Relaxed structures: Au8CuGe2

Films of Au8CuGe2 with (010) faces were cut to different thicknesses. Each has the bulk's composition, and bare surfaces. Indices refer to the conventional cell of the ordered crystal (C2/m). The in-plane lattice was held at the bulk's, and all atoms relaxed.

The (010) surface of Au8CuGe2 (C2/m), 5.3 Å film, relaxed in PBEsol:
11
Lattice="7.3733 -0.0002 0 -0.9743 4.7667 0 0 0 17.8205" pbc="T T F"
Au 0 0 6.902
Ge 3.687 0 7.201
Au 5.509 2.084 7.434
Au 0.89 2.683 7.434
Au 1.806 0.348 8.91
Cu 3.199 2.383 8.91
Au 4.593 4.418 8.91
Au 5.509 2.084 10.387
Au 0.89 2.683 10.387
Ge 3.687 0 10.619
Au 0 0 10.918

The (010) surface of Au8CuGe2 (C2/m), 5.3 Å film, relaxed in r2SCAN:
11
Lattice="7.4383 -0.0103 0 -0.9894 4.82 0 0 0 17.8205" pbc="T T F"
Au 0 0 6.906
Ge 3.719 -0.005 7.199
Au 5.556 2.082 7.405
Au 0.893 2.728 7.405
Au 1.843 0.362 8.91
Cu 3.224 2.405 8.91
Au 4.606 4.447 8.91
Au 5.556 2.082 10.416
Au 0.893 2.728 10.416
Ge 3.719 -0.005 10.622
Au 0 0 10.914

The (010) surface of Au8CuGe2 (C2/m), 10.6 Å film, relaxed in PBEsol:
22
Lattice="7.3733 -0.0002 0 -0.9743 4.7667 0 0 0 23.1392" pbc="T T F"
Au 0 0 6.79
Au 5.559 2.013 7.421
Au 0.84 2.753 7.421
Ge 3.687 0 7.451
Cu 3.199 2.383 8.586
Au 1.575 0.429 8.979
Au 4.824 4.337 8.979
Au 5.522 2.044 10.321
Au 0.877 2.723 10.321
Ge 3.687 0 10.503
Au 0 0 11.298
Au 3.199 2.383 11.841
Ge -0.487 2.383 12.636
Au 5.051 0.339 12.818
Au 1.348 4.427 12.818
Au 1.625 1.954 14.161
Au 4.774 2.813 14.161
Cu 0 0 14.554
Au 5.013 0.37 15.718
Ge -0.487 2.383 15.688
Au 1.386 4.397 15.718
Au 3.199 2.383 16.349

The (010) surface of Au8CuGe2 (C2/m), 16.0 Å film, relaxed in PBEsol:
33
Lattice="7.3733 -0.0002 0 -0.9743 4.7667 0 0 0 28.4578" pbc="T T F"
Au 0 0 6.822
Ge 3.687 0 7.437
Au 5.566 2.012 7.425
Au 0.833 2.754 7.425
Cu 3.199 2.383 8.485
Au 1.59 0.444 8.997
Au 4.809 4.322 8.997
Au 5.532 2.04 10.342
Au 0.867 2.726 10.342
Ge 3.687 0 10.48
Au 0 0 11.3
Au 3.199 2.383 11.829
Ge -0.487 2.383 12.681
Au 5.038 0.357 12.821
Au 1.361 4.409 12.821
Cu 0 0 14.229
Au 1.734 1.971 14.229
Au 4.665 2.795 14.229
Au 5.038 0.357 15.637
Au 1.361 4.409 15.637
Ge -0.487 2.383 15.776
Au 3.199 2.383 16.629
Au 0 0 17.158
Ge 3.687 0 17.977
Au 5.532 2.04 18.115
Au 0.867 2.726 18.115
Au 1.59 0.444 19.461
Au 4.809 4.322 19.461
Cu 3.199 2.383 19.973
Ge 3.687 0 21.021
Au 5.566 2.012 21.033
Au 0.833 2.754 21.033
Au 0 0 21.636
